Relaxed structures: Cu2CdSnSe2Te2

In Cu2CdSnSe2Te2, one Te atom in 8 was replaced by Cl, As or I. All runs used one cell of 32 atoms, in which the atoms and the lattice relaxed.

Cl substituting for Te in Cu2CdSnSe2Te2 (Fmm2), 1 in 8, relaxed in r2SCAN:
32
Lattice="0 8.4946 -0.1313 8.3957 4.1557 5.9986 8.3957 -4.1557 -5.9986" pbc="T T T"
Te 8.269 2.1 -4.648
Te 8.373 -2.074 -4.542
Cd 4.198 4.373 -3.028
Sn 8.403 4.257 -2.911
Cd 12.594 4.27 -2.875
Sn 12.594 0.057 -2.823
Cd 8.282 0.054 -2.697
Sn 4.198 0.552 -2.643
Se 10.524 0.125 -1.252
Se 14.663 0.125 -1.252
Se 2.078 4.085 -1.342
Se 6.317 4.085 -1.342
Se 10.451 4.285 -1.267
Se 14.736 4.285 -1.267
Se 2.142 -0.208 -1.066
Se 6.254 -0.208 -1.066
Cu 10.512 6.487 -0.245
Cu 14.675 6.487 -0.245
Cu 2.066 1.978 -0.032
Cu 6.33 1.978 -0.032
Cu 10.554 2.202 0.032
Cu 14.633 2.202 0.032
Cu 2.032 6.146 -0.046
Cu 6.363 6.146 -0.046
Cl 12.594 6.801 0.886
Te 4.198 6.27 1.327
Te 4.198 2.062 1.413
Te 8.522 6.255 1.351
Te 8.418 2.082 1.457
Te 12.594 2.364 1.552
Sn 8.388 8.413 3.087
Cd 8.51 4.21 3.302

Cl substituting for Te in Cu2CdSnSe2Te2 (Fmm2), 1 in 8, relaxed in PBEsol:
32
Lattice="0 8.3963 -0.1313 8.3281 4.1069 5.9477 8.3281 -4.1069 -5.9477" pbc="T T T"
Te 8.203 2.06 -4.63
Te 8.311 -2.032 -4.531
Cd 4.164 4.347 -2.985
Sn 8.344 4.212 -2.888
Cd 12.492 4.222 -2.852
Sn 12.492 0.055 -2.8
Cd 8.226 0.056 -2.677
Sn 4.164 0.604 -2.62
Se 2.075 4.027 -1.315
Se 6.253 4.027 -1.315
Se 10.426 0.119 -1.214
Se 14.558 0.119 -1.214
Se 10.39 4.234 -1.231
Se 14.594 4.234 -1.231
Se 2.118 -0.219 -1.061
Se 6.21 -0.219 -1.061
Cu 10.454 6.407 -0.223
Cu 14.53 6.407 -0.223
Cu 2.052 1.949 -0.053
Cu 6.276 1.949 -0.053
Cu 10.472 2.177 0.03
Cu 14.513 2.177 0.03
Cu 2.015 6.064 -0.05
Cu 6.313 6.064 -0.05
Cl 12.492 6.715 0.892
Te 4.164 6.211 1.291
Te 8.453 6.167 1.317
Te 4.164 2.021 1.373
Te 8.345 2.075 1.417
Te 12.492 2.355 1.538
Sn 8.312 8.319 3.059
Cd 8.431 4.163 3.271

As substituting for Te in Cu2CdSnSe2Te2 (Fmm2), 1 in 8, relaxed in r2SCAN:
32
Lattice="0 8.5629 0.0108 8.4601 4.289 5.9505 8.4601 -4.289 -5.9505" pbc="T T T"
Te 8.462 -2.143 -4.533
Te 8.444 2.137 -4.537
Sn 4.23 0.165 -2.932
Sn 12.69 -0.005 -2.77
Cd 4.23 4.088 -2.848
Sn 8.469 4.278 -2.762
Cd 8.458 -0.004 -2.698
Cd 12.69 4.283 -2.688
Se 2.217 0.014 -1.222
Se 6.244 0.014 -1.222
Se 10.649 -0.022 -1.154
Se 14.732 -0.022 -1.154
Se 2.071 4.285 -1.2
Se 6.39 4.285 -1.2
Se 10.516 4.288 -1.134
Se 14.864 4.288 -1.134
Cu 2.112 2.142 -0.032
Cu 6.348 2.142 -0.032
Cu 10.602 2.13 0.005
Cu 14.779 2.13 0.005
Cu 2.112 6.433 -0.035
Cu 6.348 6.433 -0.035
Cu 10.706 6.405 0.119
Cu 14.674 6.405 0.119
Te 4.23 2.144 1.415
Te 8.458 2.146 1.417
Te 4.23 6.435 1.421
Te 8.476 6.426 1.414
As 12.69 6.439 1.378
Te 12.69 2.14 1.469
Sn 8.452 8.567 3.189
Cd 8.462 4.285 3.253

As substituting for Te in Cu2CdSnSe2Te2 (Fmm2), 1 in 8, relaxed in PBEsol:
32
Lattice="0 8.4645 0.0099 8.4051 4.2391 5.9053 8.4051 -4.2391 -5.9053" pbc="T T T"
Te 8.405 -2.106 -4.517
Te 8.396 2.097 -4.524
Sn 4.203 0.174 -2.912
Cd 4.203 4.04 -2.817
Cd 8.405 -0.003 -2.678
Sn 12.608 -0.005 -2.745
Sn 8.418 4.225 -2.738
Cd 12.608 4.231 -2.664
Se 2.187 0.012 -1.198
Se 6.218 0.012 -1.198
Se 2.077 4.232 -1.175
Se 6.328 4.232 -1.175
Se 10.559 -0.021 -1.124
Se 14.657 -0.021 -1.124
Se 10.469 4.244 -1.099
Se 14.746 4.244 -1.099
Cu 2.098 2.116 -0.03
Cu 6.308 2.116 -0.03
Cu 10.534 2.107 0.004
Cu 14.681 2.107 0.004
Cu 2.102 6.356 -0.04
Cu 6.303 6.356 -0.04
Cu 10.62 6.339 0.11
Cu 14.595 6.339 0.11
As 12.608 6.384 1.335
Te 4.203 2.102 1.387
Te 8.405 2.133 1.389
Te 12.608 2.1 1.446
Te 8.414 6.336 1.381
Te 4.203 6.375 1.39
Cd 8.405 4.236 3.227
Sn 8.392 8.465 3.168

I substituting for Te in Cu2CdSnSe2Te2 (Fmm2), 1 in 8, relaxed in r2SCAN:
32
Lattice="0 8.5671 -0.0615 8.5586 4.2407 6.0023 8.5586 -4.2407 -6.0023" pbc="T T T"
Te 8.536 -2.111 -4.568
Te 8.494 2.122 -4.608
Sn 8.544 4.296 -2.875
Sn 12.838 0.017 -2.835
Cd 12.838 4.295 -2.822
Cd 8.499 0.013 -2.722
Sn 4.279 0.123 -2.653
Cd 4.279 4.553 -2.719
Se 10.745 0.085 -1.263
Se 14.93 0.085 -1.263
Se 10.628 4.292 -1.272
Se 15.047 4.292 -1.272
Se 2.075 4.193 -1.238
Se 6.484 4.193 -1.238
Se 2.127 -0.111 -1.073
Se 6.431 -0.111 -1.073
Cu 10.582 6.497 -0.257
Cu 15.094 6.497 -0.257
Cu 2.117 2.063 0.023
Cu 6.441 2.063 0.023
Cu 10.708 2.189 0.005
Cu 14.968 2.189 0.005
Cu 2.097 6.303 0.012
Cu 6.462 6.303 0.012
I 12.838 6.62 1.213
Te 4.279 2.109 1.406
Te 8.581 2.13 1.435
Te 12.838 2.24 1.419
Te 4.279 6.372 1.374
Te 8.623 6.363 1.394
Sn 8.574 8.537 3.127
Cd 8.618 4.253 3.28

I substituting for Te in Cu2CdSnSe2Te2 (Fmm2), 1 in 8, relaxed in PBEsol:
32
Lattice="0 8.4767 -0.0422 8.5069 4.2091 5.9558 8.5069 -4.2091 -5.9558" pbc="T T T"
Te 8.488 -2.074 -4.558
Te 8.456 2.089 -4.584
Sn 12.76 0.013 -2.81
Cd 12.76 4.245 -2.78
Sn 8.5 4.253 -2.834
Cd 8.464 0.01 -2.706
Sn 4.253 0.055 -2.656
Cd 4.253 4.487 -2.661
Se 10.667 0.062 -1.226
Se 14.854 0.062 -1.226
Se 2.074 4.164 -1.19
Se 6.433 4.164 -1.19
Se 10.592 4.239 -1.225
Se 14.929 4.239 -1.225
Se 2.103 -0.081 -1.068
Se 6.403 -0.081 -1.068
Cu 10.548 6.408 -0.201
Cu 14.973 6.408 -0.201
Cu 2.109 2.061 0.023
Cu 6.398 2.061 0.023
Cu 10.635 2.148 -0.005
Cu 14.886 2.148 -0.005
Cu 2.093 6.261 0.011
Cu 6.414 6.261 0.011
I 12.76 6.524 1.253
Te 4.253 2.081 1.377
Te 8.526 2.135 1.398
Te 12.76 2.162 1.368
Te 4.253 6.337 1.352
Te 8.558 6.298 1.372
Sn 8.514 8.462 3.122
Cd 8.55 4.219 3.25
